Crystal record: Bi2VSbO8 (P2/c)

Bi2VSbO8 was modelled from BiVO4 (C2/c) by making a 2 + 2 superlattice of V and Sb (001) planes.

Method
HSE06: hybrid DFT (VASP), gave the structure
r2SCAN: meta-GGA DFT (VASP), relaxed for itself
SevenNet-l3i5: machine-learned potential, relaxed for itself

Computing times, on virtual CPUs of a shared Intel Xeon server
Method | k-points | One run
HSE06 (VASP) | 3×3×2 | 63 min on 16 CPUs
r2SCAN (VASP) | 4×4×2 | 4 min on 6 CPUs
mBJ (VASP) | 4×4×2 | 32 min on 4 CPUs
TM (VASP) | 4×4×2 | 3 min on 12 CPUs
DD-RSH-CAM (VASP) | 2×2×1 | 9.6 min on 8 CPUs
SevenNet-l3i5 | n/a | 1.7 s on 1 CPU
One run is the wall time to compute the 24-atom cell from scratch, at fixed geometry with those k-points, plus any analysis of its bands, orbitals and charges, which differs between methods. One run of DD-RSH-CAM (VASP) leaves out the run for its permittivity. Semilocal runs correct the energies, forces and stresses of HSE06 (VASP) for a coarse k-mesh, and a single run's time leaves them out.

A machine-learned potential finds that this structure, once disturbed, distorts and gains at least 10 meV per atom. The last HSE06 run on this cell left a force of 0.07 eV/Å, so it isn't at rest in the electronic state that this run found. Spin-orbit coupling is left out of the properties listed below, though the crystal holds Bi and Sb. The HSE06 k-mesh is coarse, which can put its gap about 0.05 eV off.

Properties
Property | HSE06 | r2SCAN | SevenNet-l3i5
Band gap (eV) | 3.60 | 2.51 | n/a
Formation energy (eV/atom) | −1.635 | −1.797 | n/a
Volume per atom (Å³) | 13.43 | 13.28 | 13.67
Harmonic-mean electron mass (m_e) | n/a | 1.487 | n/a

LDA in the program VASP disagrees on the harmonic-mean electron mass, giving 1.002 m_e.

Stability
At 0 K, SevenNet-l3i5 finds it unstable, with imaginary vibration at the zone centre (down to 72i cm⁻¹).

Structure
data_Bi2VSbO8
_symmetry_space_group_name_H-M 'P2/c'
_symmetry_Int_Tables_number 13
_cell_length_a 5.681
_cell_length_b 11.307
_cell_length_c 5.062
_cell_angle_alpha 90
_cell_angle_beta 97.46
_cell_angle_gamma 90
loop_
_atom_site_label
_atom_site_fract_x
_atom_site_fract_y
_atom_site_fract_z
O1 0.6418 0.212 0.0161
O2 0.1496 0.707 0.4918
O3 0.2795 0.046 0.8489
O4 0.2116 0.4652 0.4924
Sb1 0 0.5855 0.25
V1 0.5 0.1225 0.75
Bi1 0.5 0.3547 0.25
Bi2 0 0.1509 0.25